Relaxed structures: CdSe

In CdSe, one Cd atom in 16 was replaced by Mn, Fe or Te. All runs used one cell of 32 atoms, in which the atoms and the lattice relaxed.

Mn substituting for Cd in CdSe (Fm-3m), 1 in 16, spin-polarized, relaxed in PBEsol (VASP):
{"group": "Im-3m", "cell": {"a": 11.241}, "sites": [["Cd", "6b", 0, 0, 0.5], ["Cd", "24h", 0, 0.2496, 0.2496], ["Mn", "2a", 0, 0, 0], ["Se", "8c", 0.25, 0.25, 0.25], ["Se", "12d", 0, 0.25, 0.5], ["Se", "12e", 0, 0, 0.2384]]}

Mn substituting for Cd in CdSe (Fm-3m), 1 in 16, spin-polarized, relaxed in r2SCAN (VASP):
{"group": "Im-3m", "cell": {"a": 11.361}, "sites": [["Cd", "6b", 0, 0, 0.5], ["Cd", "24h", 0, 0.2495, 0.2495], ["Mn", "2a", 0, 0, 0], ["Se", "8c", 0.25, 0.25, 0.25], ["Se", "12d", 0, 0.25, 0.5], ["Se", "12e", 0, 0, 0.2441]]}

Fe substituting for Cd in CdSe (Fm-3m), 1 in 16, spin-polarized, relaxed in PBEsol (VASP):
{"group": "Im-3m", "cell": {"a": 11.234}, "sites": [["Cd", "6b", 0, 0, 0.5], ["Cd", "24h", 0, 0.2495, 0.2495], ["Fe", "2a", 0, 0, 0], ["Se", "8c", 0.25, 0.25, 0.25], ["Se", "12d", 0, 0.25, 0.5], ["Se", "12e", 0, 0, 0.235]]}

Fe substituting for Cd in CdSe (Fm-3m), 1 in 16, spin-polarized, relaxed in r2SCAN (VASP):
{"group": "Im-3m", "cell": {"a": 11.349}, "sites": [["Cd", "6b", 0, 0, 0.5], ["Cd", "24h", 0, 0.2493, 0.2493], ["Fe", "2a", 0, 0, 0], ["Se", "8c", 0.25, 0.25, 0.25], ["Se", "12d", 0, 0.25, 0.5], ["Se", "12e", 0, 0, 0.2365]]}

Te substituting for Cd in CdSe (Fm-3m), 1 in 16, relaxed in PBEsol (VASP):
{"group": "Im-3m", "cell": {"a": 11.322}, "sites": [["Cd", "6b", 0, 0, 0.5], ["Cd", "24h", 0, 0.2518, 0.2518], ["Se", "8c", 0.25, 0.25, 0.25], ["Se", "12d", 0, 0.25, 0.5], ["Se", "12e", 0, 0, 0.25], ["Te", "2a", 0, 0, 0]]}

Te substituting for Cd in CdSe (Fm-3m), 1 in 16, relaxed in r2SCAN (VASP):
{"group": "Im-3m", "cell": {"a": 11.438}, "sites": [["Cd", "6b", 0, 0, 0.5], ["Cd", "24h", 0, 0.2521, 0.2521], ["Se", "8c", 0.25, 0.25, 0.25], ["Se", "12d", 0, 0.25, 0.5], ["Se", "12e", 0, 0, 0.2498], ["Te", "2a", 0, 0, 0]]}
